Relaxed structures: CdSe

Hydrostatic pressure was applied to CdSe. The atoms and the lattice relaxed at each pressure.

CdSe (Fm-3m), relaxed in vdW-DF3-opt1 (Quantum ESPRESSO):
{"group": "Fm-3m", "cell": {"a": 5.665}, "sites": [["Cd", "4a", 0, 0, 0], ["Se", "4b", 0, 0, 0.5]]}

CdSe (Fm-3m), relaxed in SCAN (GPAW):
{"group": "Fm-3m", "cell": {"a": 5.672}, "sites": [["Cd", "4a", 0, 0, 0], ["Se", "4b", 0, 0, 0.5]]}

CdSe (Fm-3m), at 0.5 GPa, relaxed in r2SCAN (VASP):
{"group": "Fm-3m", "cell": {"a": 5.678}, "sites": [["Cd", "4a", 0, 0, 0], ["Se", "4b", 0, 0, 0.5]]}

CdSe (Fm-3m), at 0.5 GPa, relaxed in PBEsol (Quantum ESPRESSO):
{"group": "Fm-3m", "cell": {"a": 5.623}, "sites": [["Cd", "4a", 0, 0, 0], ["Se", "4b", 0, 0, 0.5]]}

CdSe (Fm-3m), at 0.5 GPa, relaxed in LDA (GPAW):
{"group": "Fm-3m", "cell": {"a": 5.546}, "sites": [["Cd", "4a", 0, 0, 0], ["Se", "4b", 0, 0, 0.5]]}

CdSe (Fm-3m), at 0.5 GPa, relaxed in vdW-DF3-opt1 (Quantum ESPRESSO):
{"group": "Fm-3m", "cell": {"a": 5.651}, "sites": [["Cd", "4a", 0, 0, 0], ["Se", "4b", 0, 0, 0.5]]}

CdSe (Fm-3m), at 0.5 GPa, relaxed in SCAN (GPAW):
{"group": "Fm-3m", "cell": {"a": 5.659}, "sites": [["Cd", "4a", 0, 0, 0], ["Se", "4b", 0, 0, 0.5]]}

CdSe (Fm-3m), at 0.5 GPa, relaxed in HSE06 (VASP):
{"group": "Fm-3m", "cell": {"a": 5.674}, "sites": [["Cd", "4a", 0, 0, 0], ["Se", "4b", 0, 0, 0.5]]}

CdSe (Fm-3m), at 1 GPa, relaxed in r2SCAN (VASP):
{"group": "Fm-3m", "cell": {"a": 5.665}, "sites": [["Cd", "4a", 0, 0, 0], ["Se", "4b", 0, 0, 0.5]]}

CdSe (Fm-3m), at 1 GPa, relaxed in PBEsol (Quantum ESPRESSO):
{"group": "Fm-3m", "cell": {"a": 5.61}, "sites": [["Cd", "4a", 0, 0, 0], ["Se", "4b", 0, 0, 0.5]]}

CdSe (Fm-3m), at 1 GPa, relaxed in LDA (GPAW):
{"group": "Fm-3m", "cell": {"a": 5.535}, "sites": [["Cd", "4a", 0, 0, 0], ["Se", "4b", 0, 0, 0.5]]}

CdSe (Fm-3m), at 1 GPa, relaxed in vdW-DF3-opt1 (Quantum ESPRESSO):
{"group": "Fm-3m", "cell": {"a": 5.638}, "sites": [["Cd", "4a", 0, 0, 0], ["Se", "4b", 0, 0, 0.5]]}

CdSe (Fm-3m), at 1 GPa, relaxed in SCAN (GPAW):
{"group": "Fm-3m", "cell": {"a": 5.646}, "sites": [["Cd", "4a", 0, 0, 0], ["Se", "4b", 0, 0, 0.5]]}

CdSe (Fm-3m), at 1 GPa, relaxed in HSE06 (VASP):
{"group": "Fm-3m", "cell": {"a": 5.661}, "sites": [["Cd", "4a", 0, 0, 0], ["Se", "4b", 0, 0, 0.5]]}

CdSe (Fm-3m), at 2 GPa, relaxed in r2SCAN (VASP):
{"group": "Fm-3m", "cell": {"a": 5.641}, "sites": [["Cd", "4a", 0, 0, 0], ["Se", "4b", 0, 0, 0.5]]}

CdSe (Fm-3m), at 2 GPa, relaxed in PBEsol (Quantum ESPRESSO):
{"group": "Fm-3m", "cell": {"a": 5.586}, "sites": [["Cd", "4a", 0, 0, 0], ["Se", "4b", 0, 0, 0.5]]}

CdSe (Fm-3m), at 2 GPa, relaxed in LDA (GPAW):
{"group": "Fm-3m", "cell": {"a": 5.514}, "sites": [["Cd", "4a", 0, 0, 0], ["Se", "4b", 0, 0, 0.5]]}

CdSe (Fm-3m), at 2 GPa, relaxed in vdW-DF3-opt1 (Quantum ESPRESSO):
{"group": "Fm-3m", "cell": {"a": 5.613}, "sites": [["Cd", "4a", 0, 0, 0], ["Se", "4b", 0, 0, 0.5]]}

CdSe (Fm-3m), at 2 GPa, relaxed in SCAN (GPAW):
{"group": "Fm-3m", "cell": {"a": 5.622}, "sites": [["Cd", "4a", 0, 0, 0], ["Se", "4b", 0, 0, 0.5]]}

CdSe (Fm-3m), at 2 GPa, relaxed in HSE06 (VASP):
{"group": "Fm-3m", "cell": {"a": 5.636}, "sites": [["Cd", "4a", 0, 0, 0], ["Se", "4b", 0, 0, 0.5]]}
